Relaxed structures: MoN

In MoN, every Mo atom was replaced by Cr or W. Each began in the structure of MoN, and the atoms and the lattice relaxed within its symmetry.

CrN (P63mc), held on the lattice of MoN, relaxed in PBEsol (Quantum ESPRESSO) (doubtful):
{"group": "P6_3mc", "cell": {"a": 5.68, "c": 5.616}, "sites": [["Cr", "2a", 0, 0, 0.4539], ["Cr", "6c", 0.0451, 0.5225, 0.0146], ["N", "2b", "1/3", "2/3", 0.7676], ["N", "6c", 0.1633, 0.3265, 0.2206]]}
